Relaxed structures: TiPd3

In TiPd3, one Ti atom in 8 was replaced by Sc, Mn or W. All runs used one cell of 32 atoms, in which the atoms and the lattice relaxed.

TiPd3 (Pm-3m), relaxed in HSE12s:
{"group": "Pm-3m", "cell": {"a": 3.88}, "sites": [["Pd", "3c", 0, 0.5, 0.5], ["Ti", "1a", 0, 0, 0]]}

Sc substituting for Ti in TiPd3 (Pm-3m), 1 in 8, relaxed in r2SCAN:
{"group": "Pm-3m", "cell": {"a": 7.803}, "sites": [["Pd", "12i", 0, 0.2533, 0.2533], ["Pd", "12j", 0.2509, 0.2509, 0.5], ["Sc", "1a", 0, 0, 0], ["Ti", "1b", 0.5, 0.5, 0.5], ["Ti", "3c", 0, 0.5, 0.5], ["Ti", "3d", 0, 0, 0.5]]}

Sc substituting for Ti in TiPd3 (Pm-3m), 1 in 8, relaxed in PBEsol:
{"group": "Pm-3m", "cell": {"a": 7.751}, "sites": [["Pd", "12i", 0, 0.2532, 0.2532], ["Pd", "12j", 0.2508, 0.2508, 0.5], ["Sc", "1a", 0, 0, 0], ["Ti", "1b", 0.5, 0.5, 0.5], ["Ti", "3c", 0, 0.5, 0.5], ["Ti", "3d", 0, 0, 0.5]]}

Sc substituting for Ti in TiPd3 (Pm-3m), 1 in 8, relaxed in r2SCAN+rVV10:
{"group": "Pm-3m", "cell": {"a": 7.774}, "sites": [["Pd", "12i", 0, 0.2532, 0.2532], ["Pd", "12j", 0.2509, 0.2509, 0.5], ["Sc", "1a", 0, 0, 0], ["Ti", "1b", 0.5, 0.5, 0.5], ["Ti", "3c", 0, 0.5, 0.5], ["Ti", "3d", 0, 0, 0.5]]}

Sc substituting for Ti in TiPd3 (Pm-3m), 1 in 8, relaxed in HSE06:
{"group": "Pm-3m", "cell": {"a": 7.79}, "sites": [["Pd", "12i", 0, 0.2536, 0.2536], ["Pd", "12j", 0.251, 0.251, 0.5], ["Sc", "1a", 0, 0, 0], ["Ti", "1b", 0.5, 0.5, 0.5], ["Ti", "3c", 0, 0.5, 0.5], ["Ti", "3d", 0, 0, 0.5]]}

Sc substituting for Ti in TiPd3 (Pm-3m), 1 in 8, relaxed in HSE12s:
{"group": "Pm-3m", "cell": {"a": 7.78}, "sites": [["Pd", "12i", 0, 0.2536, 0.2536], ["Pd", "12j", 0.251, 0.251, 0.5], ["Sc", "1a", 0, 0, 0], ["Ti", "1b", 0.5, 0.5, 0.5], ["Ti", "3c", 0, 0.5, 0.5], ["Ti", "3d", 0, 0, 0.5]]}

Mn substituting for Ti in TiPd3 (Pm-3m), 1 in 8, spin-polarized, relaxed in r2SCAN:
{"group": "Pm-3m", "cell": {"a": 7.788}, "sites": [["Mn", "1a", 0, 0, 0], ["Pd", "12i", 0, 0.2523, 0.2523], ["Pd", "12j", 0.2505, 0.2505, 0.5], ["Ti", "1b", 0.5, 0.5, 0.5], ["Ti", "3c", 0, 0.5, 0.5], ["Ti", "3d", 0, 0, 0.5]]}

Mn substituting for Ti in TiPd3 (Pm-3m), 1 in 8, spin-polarized, relaxed in PBEsol:
{"group": "Pm-3m", "cell": {"a": 7.733}, "sites": [["Mn", "1a", 0, 0, 0], ["Pd", "12i", 0, 0.2516, 0.2516], ["Pd", "12j", 0.2503, 0.2503, 0.5], ["Ti", "1b", 0.5, 0.5, 0.5], ["Ti", "3c", 0, 0.5, 0.5], ["Ti", "3d", 0, 0, 0.5]]}

Mn substituting for Ti in TiPd3 (Pm-3m), 1 in 8, spin-polarized, relaxed in r2SCAN+rVV10:
{"group": "Pm-3m", "cell": {"a": 7.759}, "sites": [["Mn", "1a", 0, 0, 0], ["Pd", "12i", 0, 0.2521, 0.2521], ["Pd", "12j", 0.2504, 0.2504, 0.5], ["Ti", "1b", 0.5, 0.5, 0.5], ["Ti", "3c", 0, 0.5, 0.5], ["Ti", "3d", 0, 0, 0.5]]}

Mn substituting for Ti in TiPd3 (Pm-3m), 1 in 8, spin-polarized, relaxed in HSE06:
{"group": "Pm-3m", "cell": {"a": 7.78}, "sites": [["Mn", "1a", 0, 0, 0], ["Pd", "12i", 0, 0.2532, 0.2532], ["Pd", "12j", 0.2507, 0.2507, 0.5], ["Ti", "1b", 0.5, 0.5, 0.5], ["Ti", "3c", 0, 0.5, 0.5], ["Ti", "3d", 0, 0, 0.5]]}

Mn substituting for Ti in TiPd3 (Pm-3m), 1 in 8, spin-polarized, relaxed in HSE12s:
{"group": "Pm-3m", "cell": {"a": 7.771}, "sites": [["Mn", "1a", 0, 0, 0], ["Pd", "12i", 0, 0.2537, 0.2537], ["Pd", "12j", 0.2509, 0.2509, 0.5], ["Ti", "1b", 0.5, 0.5, 0.5], ["Ti", "3c", 0, 0.5, 0.5], ["Ti", "3d", 0, 0, 0.5]]}

W substituting for Ti in TiPd3 (Pm-3m), 1 in 8, relaxed in r2SCAN:
{"group": "Pm-3m", "cell": {"a": 7.791}, "sites": [["Pd", "12i", 0, 0.2491, 0.2491], ["Pd", "12j", 0.2499, 0.2499, 0.5], ["Ti", "1b", 0.5, 0.5, 0.5], ["Ti", "3c", 0, 0.5, 0.5], ["Ti", "3d", 0, 0, 0.5], ["W", "1a", 0, 0, 0]]}

W substituting for Ti in TiPd3 (Pm-3m), 1 in 8, relaxed in PBEsol:
{"group": "Pm-3m", "cell": {"a": 7.741}, "sites": [["Pd", "12i", 0, 0.2492, 0.2492], ["Pd", "12j", 0.25, 0.25, 0.5], ["Ti", "1b", 0.5, 0.5, 0.5], ["Ti", "3c", 0, 0.5, 0.5], ["Ti", "3d", 0, 0, 0.5], ["W", "1a", 0, 0, 0]]}

W substituting for Ti in TiPd3 (Pm-3m), 1 in 8, relaxed in r2SCAN+rVV10:
{"group": "Pm-3m", "cell": {"a": 7.763}, "sites": [["Pd", "12i", 0, 0.2492, 0.2492], ["Pd", "12j", 0.25, 0.25, 0.5], ["Ti", "1b", 0.5, 0.5, 0.5], ["Ti", "3c", 0, 0.5, 0.5], ["Ti", "3d", 0, 0, 0.5], ["W", "1a", 0, 0, 0]]}

W substituting for Ti in TiPd3 (Pm-3m), 1 in 8, relaxed in HSE06:
{"group": "Pm-3m", "cell": {"a": 7.777}, "sites": [["Pd", "12i", 0, 0.2492, 0.2492], ["Pd", "12j", 0.25, 0.25, 0.5], ["Ti", "1b", 0.5, 0.5, 0.5], ["Ti", "3c", 0, 0.5, 0.5], ["Ti", "3d", 0, 0, 0.5], ["W", "1a", 0, 0, 0]]}

W substituting for Ti in TiPd3 (Pm-3m), 1 in 8, relaxed in HSE12s:
{"group": "Pm-3m", "cell": {"a": 7.766}, "sites": [["Pd", "12i", 0, 0.2494, 0.2494], ["Pd", "12j", 0.2501, 0.2501, 0.5], ["Ti", "1b", 0.5, 0.5, 0.5], ["Ti", "3c", 0, 0.5, 0.5], ["Ti", "3d", 0, 0, 0.5], ["W", "1a", 0, 0, 0]]}
